Relaxed structures: Rb2Pt3S4

One point defect at a time was put into Rb2Pt3S4: Pt vacancy (site 2 of 2); S interstitial; H interstitial. The perfect cell has 36 atoms. Its lattice was held, and the atoms relaxed.

Rb2Pt3S4 (Fmmm), relaxed in r2SCAN+D3(BJ):
{"group": "Fmmm", "cell": {"a": 6.347, "b": 10.908, "c": 12.667}, "sites": [["Pt", "4a", 0, 0, 0], ["Pt", "8e", 0.25, 0.25, 0], ["Rb", "8i", 0, 0, 0.3475], ["S", "16m", 0, 0.1671, 0.1174]]}

A neutral Pt vacancy (site 2 of 2) in Rb2Pt3S4 (Fmmm), 36-atom cell, relaxed in r2SCAN:
{"group": "C2/m", "cell": {"a": 16.832, "b": 13.078, "c": 10.916, "beta": 130.43}, "sites": [["Pt", "2a", 0, 0, 0], ["Pt", "2b", 0, 0.5, 0], ["Pt", "2c", 0, 0, 0.5], ["Pt", "4i", 0.1122, 0.5, 0.8862], ["Pt", "4i", 0.1254, 0, 0.3663], ["Pt", "4i", 0.2466, 0, 0.729], ["Pt", "4i", 0.247, 0.5, 0.7628], ["Rb", "8j", 0.1192, 0.3516, 0.408], ["Rb", "8j", 0.1245, 0.1537, 0.8746], ["S", "8j", 0.1186, 0.114, 0.527], ["S", "8j", 0.1298, 0.1133, 0.2039], ["S", "8j", 0.131, 0.385, 0.0713], ["S", "8j", 0.1397, 0.3829, 0.7565]]}

A neutral Pt vacancy (site 2 of 2) in Rb2Pt3S4 (Fmmm), 36-atom cell, relaxed in PBEsol:
{"group": "C2/m", "cell": {"a": 16.753, "b": 12.841, "c": 10.846, "beta": 130.35}, "sites": [["Pt", "2b", 0, 0.5, 0], ["Pt", "2c", 0, 0, 0.5], ["Pt", "2d", 0, 0.5, 0.5], ["Pt", "4i", 0.1136, 0, 0.8388], ["Pt", "4i", 0.1238, 0.5, 0.3847], ["Pt", "4i", 0.246, 0.5, 0.2661], ["Pt", "4i", 0.247, 0, 0.2306], ["Rb", "8j", 0.1175, 0.1471, 0.3272], ["Rb", "8j", 0.1269, 0.3472, 0.8777], ["S", "8j", 0.1174, 0.3849, 0.2106], ["S", "8j", 0.1302, 0.3852, 0.5583], ["S", "8j", 0.1319, 0.1162, 0.6903], ["S", "8j", 0.1388, 0.1184, 0.0223]]}

A neutral Pt vacancy (site 2 of 2) in Rb2Pt3S4 (Fmmm), 36-atom cell, relaxed in r2SCAN+D3(BJ):
{"group": "C2/m", "cell": {"a": 16.737, "b": 12.667, "c": 10.908, "beta": 130.67}, "sites": [["Pt", "2b", 0, 0.5, 0], ["Pt", "2c", 0, 0, 0.5], ["Pt", "2d", 0, 0.5, 0.5], ["Pt", "4i", 0.1152, 0, 0.8625], ["Pt", "4i", 0.1259, 0.5, 0.3775], ["Pt", "4i", 0.2473, 0, 0.2471], ["Pt", "4i", 0.2487, 0, 0.746], ["Rb", "8j", 0.1195, 0.1516, 0.3506], ["Rb", "8j", 0.1274, 0.3471, 0.8763], ["S", "8j", 0.125, 0.1183, 0.7041], ["S", "8j", 0.1251, 0.3832, 0.2085], ["S", "8j", 0.1257, 0.3821, 0.5436], ["S", "8j", 0.1364, 0.1206, 0.041]]}

A neutral S interstitial in Rb2Pt3S4 (Fmmm), 36-atom cell, relaxed in r2SCAN:
37
Lattice="6.4063 -5.4582 6.5387 -6.4061 -5.4582 6.5389 6.4061 -5.4582 -6.5389" pbc="T T T"
S 3.324 -7.261 -3.12
S 3.23 -3.678 -3.14
Rb 6.326 -5.406 -2.521
Rb 3.217 -5.463 0.006
S 3.265 -9.052 0.435
S 9.596 -9.104 0.422
S -0.126 -3.808 0.363
S 0.064 -7.382 0.456
S 6.393 -7.294 0.497
Pt 1.405 -2.773 1.835
Pt 3.099 -10.909 1.869
Pt 9.606 -10.943 1.907
Pt -1.575 -8.264 1.902
Pt 1.64 -8.236 1.942
Pt 8.023 -8.249 1.932
Pt -0.032 -5.563 1.918
Pt -1.667 -2.808 1.855
Pt 4.834 -8.231 1.984
S 2.759 -12.637 3.383
S 3.232 -9.158 3.432
S 0.015 -7.385 3.427
S -0.114 -3.714 3.361
S 6.462 -7.455 3.504
Rb 6.439 -10.945 3.924
Rb 3.091 -5.605 3.94
Rb -2.976 -5.683 4.004
S 5.291 -14.065 4.162
Rb 3.193 -11.003 6.487
Rb 6.325 -5.579 6.519
Rb -0.044 -5.574 6.571
S -3.367 -7.302 6.915
S 3.109 -7.302 6.952
S -0.158 -9.075 7.347
Pt 0.154 -11.031 8.645
Pt 1.688 -8.256 8.603
Pt -1.94 -8.153 8.623
S 0.704 -9.481 10.246

A neutral S interstitial in Rb2Pt3S4 (Fmmm), 36-atom cell, relaxed in PBEsol:
37
Lattice="6.3844 -5.4231 6.4206 -6.3842 -5.4231 6.4208 6.3842 -5.4231 -6.4208" pbc="T T T"
S 3.221 -3.648 -3.071
S 3.318 -7.216 -3.048
Rb 6.309 -5.375 -2.494
Rb 3.202 -5.43 0.01
S -0.13 -3.788 0.335
S 3.265 -8.991 0.414
S 9.564 -9.038 0.396
S 0.074 -7.357 0.427
S 6.376 -7.235 0.48
Pt 3.098 -10.844 1.829
Pt -1.664 -2.795 1.814
Pt 1.398 -2.765 1.793
Pt 9.573 -10.871 1.867
Pt -1.566 -8.214 1.865
Pt 1.644 -8.191 1.912
Pt 7.998 -8.188 1.897
Pt -0.031 -5.538 1.878
Pt 4.827 -8.176 1.953
S 2.74 -12.561 3.34
S -0.117 -3.698 3.309
S 3.235 -9.102 3.386
S 0.019 -7.349 3.376
S 6.445 -7.41 3.465
Rb 6.424 -10.888 3.843
Rb -2.986 -5.63 3.914
Rb 3.094 -5.557 3.863
S 5.239 -13.944 4.119
Rb 3.182 -10.934 6.381
Rb 6.305 -5.548 6.413
Rb -0.036 -5.546 6.453
S -3.368 -7.26 6.765
S 3.097 -7.262 6.81
S -0.162 -9.008 7.215
Pt 0.151 -10.951 8.502
Pt 1.68 -8.197 8.451
Pt -1.945 -8.098 8.454
S 0.687 -9.398 10.095

A neutral S interstitial in Rb2Pt3S4 (Fmmm), 36-atom cell, relaxed in r2SCAN+D3(BJ):
37
Lattice="6.3471 -5.4539 6.3334 -6.3469 -5.4539 6.3337 6.3469 -5.4539 -6.3337" pbc="T T T"
S 3.29 -7.24 -2.973
S 3.198 -3.675 -2.991
Rb 3.179 -5.468 -0.009
S -0.133 -3.82 0.313
S 3.241 -9.058 0.371
S 9.498 -9.089 0.363
S 0.082 -7.366 0.408
S 6.329 -7.284 0.431
Pt 3.076 -10.912 1.801
Pt 9.516 -10.927 1.843
Pt -1.558 -8.254 1.844
Pt -1.654 -2.807 1.802
Pt 1.386 -2.779 1.778
Pt 1.634 -8.24 1.891
Pt 4.792 -8.227 1.925
Pt 7.943 -8.236 1.876
Pt -0.025 -5.562 1.876
S 2.732 -12.63 3.321
S -0.117 -3.715 3.322
S 3.216 -9.174 3.378
S 0.022 -7.387 3.381
S 6.396 -7.43 3.451
Rb 6.369 -10.965 3.778
Rb 3.068 -5.594 3.804
Rb -0.069 -10.83 3.923
Rb -2.953 -5.653 3.865
S 5.225 -14.066 4.069
Rb 3.165 -10.996 6.285
Rb -0.034 -5.554 6.329
Rb 6.259 -5.584 6.34
S -3.357 -7.3 6.636
S 3.093 -7.286 6.679
S -0.151 -9.073 7.055
Pt -1.928 -8.157 8.325
Pt 1.675 -8.242 8.318
Pt 0.156 -11.017 8.366
S 0.703 -9.462 9.963

A neutral H interstitial in Rb2Pt3S4 (Fmmm), 36-atom cell, spin-polarized, relaxed in r2SCAN:
37
Lattice="6.4063 -5.4582 6.5387 -6.4061 -5.4582 6.5389 6.4061 -5.4582 -6.5389" pbc="T T T"
S 3.187 -7.336 -3.077
S 3.229 -3.682 -3.07
Rb 3.227 -5.496 -0.008
S 2.998 -9.038 0.43
S 6.523 -7.288 0.441
S 9.635 -9.14 0.491
S -0.075 -7.197 0.492
S 0.06 -3.543 0.499
Pt 9.611 -10.962 1.98
Pt 3.262 -10.844 1.98
H 4.812 -9.936 1.98
Pt 4.925 -8.316 1.98
Pt -1.624 -8.168 1.98
Pt 8.049 -8.214 1.98
Pt 1.516 -8.121 1.98
Pt 6.343 -5.526 1.98
Pt 0.008 -5.374 1.98
Pt -1.581 -2.711 1.98
Pt 1.651 -2.628 1.98
S 3.276 -12.689 3.469
S 2.998 -9.038 3.53
S 6.524 -7.288 3.519
S -0.075 -7.197 3.468
S 0.06 -3.543 3.461
Rb 6.52 -10.956 4.043
Rb -0.014 -10.873 3.988
Rb -3.222 -5.464 3.983
Rb 3.227 -5.496 3.968
Rb 6.392 -16.331 6.511
Rb 3.184 -10.922 6.516
Rb 0.114 -5.498 6.455
S -0.019 -9.14 7.035
S 3.187 -7.336 7.037
S -3.13 -7.23 7.03
Pt 1.594 -8.254 8.519
Pt -1.58 -8.19 8.519
S -0.018 -9.14 10.003

A neutral H interstitial in Rb2Pt3S4 (Fmmm), 36-atom cell, spin-polarized, relaxed in PBEsol:
37
Lattice="6.3844 -5.4231 6.4206 -6.3842 -5.4231 6.4208 6.3842 -5.4231 -6.4208" pbc="T T T"
S 3.17 -7.305 -3.006
S 3.217 -3.666 -2.999
Rb 3.22 -5.461 0.003
S 3.023 -8.946 0.417
S 6.506 -7.245 0.416
S 9.601 -9.089 0.467
S -0.078 -7.163 0.469
S 0.056 -3.52 0.476
Pt 9.574 -10.903 1.944
Pt 3.248 -10.76 1.944
H 4.796 -9.878 1.944
Pt 4.924 -8.239 1.944
Pt 8.022 -8.168 1.944
Pt -1.62 -8.125 1.944
Pt 1.513 -8.066 1.944
Pt 6.312 -5.489 1.944
Pt 0.009 -5.345 1.944
Pt -1.58 -2.703 1.944
Pt 1.637 -2.609 1.944
S 3.252 -12.6 3.419
S -0.078 -7.163 3.42
S 0.056 -3.52 3.413
S 3.023 -8.946 3.472
S 6.506 -7.245 3.473
Rb -0.007 -10.797 3.905
Rb 3.22 -5.461 3.886
Rb -3.21 -5.435 3.904
Rb 6.501 -10.892 3.964
Rb 0.117 -5.468 6.345
Rb 6.377 -16.22 6.404
Rb 3.174 -10.858 6.405
S -0.032 -9.076 6.894
S 3.17 -7.305 6.895
S -3.132 -7.177 6.89
Pt 1.579 -8.206 8.365
Pt -1.586 -8.131 8.365
S -0.032 -9.076 9.836

A neutral H interstitial in Rb2Pt3S4 (Fmmm), 36-atom cell, spin-polarized, relaxed in r2SCAN+D3(BJ):
37
Lattice="6.3471 -5.4539 6.3334 -6.3469 -5.4539 6.3337 6.3469 -5.4539 -6.3337" pbc="T T T"
S 3.165 -7.32 -2.93
S 3.188 -3.68 -2.922
Rb 3.198 -5.492 -0.012
S 9.535 -9.134 0.424
S 2.98 -9.038 0.365
S 6.457 -7.263 0.374
S -0.075 -7.204 0.428
S 0.06 -3.56 0.434
Pt 9.522 -10.95 1.918
Pt 3.232 -10.84 1.918
H 4.771 -9.925 1.918
Pt 4.879 -8.304 1.918
Pt -1.615 -8.167 1.918
Pt 7.962 -8.204 1.918
Pt 1.509 -8.122 1.918
Pt 6.284 -5.508 1.918
Pt 0.009 -5.385 1.918
Pt -1.563 -2.715 1.918
Pt 1.634 -2.635 1.918
S 3.241 -12.676 3.41
S -0.075 -7.204 3.408
S 0.06 -3.56 3.402
S 2.981 -9.038 3.47
S 6.457 -7.263 3.461
Rb 3.198 -5.492 3.848
Rb -0.013 -10.875 3.862
Rb 6.456 -10.939 3.919
Rb -3.189 -5.455 3.857
Rb 6.334 -16.329 6.307
Rb 3.158 -10.909 6.312
Rb 0.109 -5.485 6.25
S -0.015 -9.125 6.764
S 3.166 -7.32 6.766
S -3.106 -7.222 6.759
Pt -1.566 -8.178 8.251
Pt 1.584 -8.239 8.251
S -0.015 -9.125 9.739
